Crystal record: Pt2Cu3 (P42/m)

The starting structure is a calculated one from the Alexandria database (agm003205051).

How was it computed?
Structure relaxed by r2SCAN in our DFT code. Also run on that structure: the hybrid HSE06 (our DFT code). Relaxed separately: PBEsol (our DFT code) and the machine-learned potential PET-OMAD-S.

Computing times, on virtual CPUs of a shared AMD EPYC server
Method | k-points | One run
r2SCAN (our DFT code) | 5×5×8 | 59 s on 1 CPU
r2SCAN (GPAW) | 5×5×8 | not given
PBEsol (our DFT code) | 5×5×8 | 38 s on 1 CPU
r2SCAN+SOC (our DFT code) | 5×5×8 | 65 s on 2 CPUs
HISS (our DFT code) | 5×5×8 | 63 s on 6 CPUs
HSE06 (our DFT code) | 5×5×8 | 60 s on 6 CPUs
PET-OMAD-S | n/a | under 1 s on 1 CPU
One run is the wall time to compute the 10-atom cell from scratch, at fixed geometry with those k-points, plus any analysis of its bands, orbitals and charges, which differs between methods.

HSE06 tends to make a metal's bands too wide and its moments too large, so a GGA is often nearer to measurement. The density of states is a broadened average over interpolated bands, and can be 20% or more from the value at the Fermi level itself.

Where are the atoms?
The crystal is tetragonal, P42/m (No. 84), with a = 5.840 Å, c = 3.840 Å. Its sites are Cu 2c (0, 1/2, 0), 4j (0.602, 0.313, 0); Pt 4j (0.216, 0.106, 0).

What does the calculation predict?
Formation energy (eV/atom): r2SCAN gives −0.124, PBEsol gives −0.096, PET-OMAD-S gives −0.096
Volume per atom (Å³): r2SCAN gives 13.10, PBEsol gives 12.90, PET-OMAD-S gives 12.87
Bulk modulus (GPa): PBEsol gives 212, PET-OMAD-S gives 192
Density of states at E_F (states/eV per atom): r2SCAN gives 0.52, HSE06 gives 0.32, PBEsol gives 0.57
Shear modulus (GPa): PBEsol gives 64, PET-OMAD-S gives 55
Debye temperature from elasticity (K): PBEsol gives 295, PET-OMAD-S gives 275
Highest phonon at Γ (cm⁻¹): PBEsol gives 234, PET-OMAD-S gives 227

It has no band gap in r2SCAN, and the states at the Fermi level are mainly Pt d and Cu d. It has none in HISS or HSE06 either.

What is known of its stability?
At 0 K, PBEsol finds no imaginary vibration at the zone centre.